Trigonal BaCaSeTe from first principles

BaCaSeTe was built from BaSrSeTe (R3m) by replacing Sr by Ca.

VASP relaxed the cell in HSE06, with PBE PAW potentials (Ca_sv, Se, Te_GW, Ba_sv_GW), a 520 eV cutoff, Gaussian smearing of 0.02 eV, 25% exact exchange screened at 0.2 1/Å, and energies, forces and stresses corrected to twice the k-points along each axis by r2SCAN's change. That geometry also served for RPA@r2SCAN (VASP). A copy was also relaxed with r2SCAN (VASP).

Computing times, on virtual CPUs of a shared AMD EPYC server
Method | k-points | One run
HSE06 (VASP) | 4×4×4 | not given
r2SCAN (VASP) | 8×8×8 | not given
TASK (GPAW) | 8×8×8 | 16 min on 2 CPUs
RPA@r2SCAN (VASP) | n/a | not given
One run is the wall time to compute the 4-atom cell from scratch, at fixed geometry with those k-points, plus any analysis of its bands, orbitals and charges, which differs between methods. Semilocal runs correct the energies, forces and stresses of HSE06 (VASP) for a coarse k-mesh, and a single run's time leaves them out. The RPA's time for a cell covers about twenty starts of its program, on the primitive cell and several k-meshes, which count as one run.

Spin-orbit coupling is left out of the properties listed below, though the crystal holds Te. The RPA's numerical error is about 5 meV per atom in a crystal with a clear gap and 15 in one without, or at times three times that, so it doesn't resolve smaller differences. The HSE06 k-mesh is coarse, which can put its gap about 0.05 eV off.

Property | HSE06 | r2SCAN | RPA@r2SCAN
Band gap (eV) | 2.35 | 1.96 | n/a
Formation energy (eV/atom) | −2.054 | −2.139 | −2.110
Volume per atom (Å³) | 34.33 | 34.51 | n/a
Harmonic-mean electron mass (m_e) | n/a | 0.397 | n/a
Harmonic-mean hole mass (m_e) | n/a | 0.47 | n/a

In HSE06 the gap is indirect; the valence edge is mainly Te p; the conduction edge is mainly Ba d and Ca d.

At 0 K, the machine-learned potential PET-MAD-S 1.6 finds no imaginary vibration in a supercell of 32 atoms.

The crystal is trigonal (R3m). Its primitive cell in extended XYZ format, in Å:
4
Lattice="2.2931 3.9717 0 -2.2931 3.9717 0 0 -2.6478 7.5389" pbc="T T T"
Se 0 0 5.596
Ca 0 2.648 3.985
Te 0 5.296 2.194
Ba 0 5.296 7.53

Ba has 3 Se at 3.28 and 3 Te at 3.44 Å; Ca has 3 Se at 3.10 and 3 Te at 3.20 Å.